Relaxed structures: CoGe

In CoGe, every Co atom was replaced by Ni, Ru, Pd or Pt. Each began in the structure of CoGe, and the atoms and the lattice relaxed within its symmetry.

NiGe (P213), relaxed in PBE (VASP):
{"group": "P2_13", "cell": {"a": 4.734}, "sites": [["Ge", "4a", 0.0918, 0.4082, 0.5918], ["Ni", "4a", 0.1064, 0.8936, 0.3936]]}

PdGe (P213), held on the lattice of CoGe, relaxed in PBE (VASP):
{"group": "P2_13", "cell": {"a": 4.636}, "sites": [["Ge", "4a", 0.0952, 0.4048, 0.5952], ["Pd", "4a", 0.0967, 0.9033, 0.4033]]}
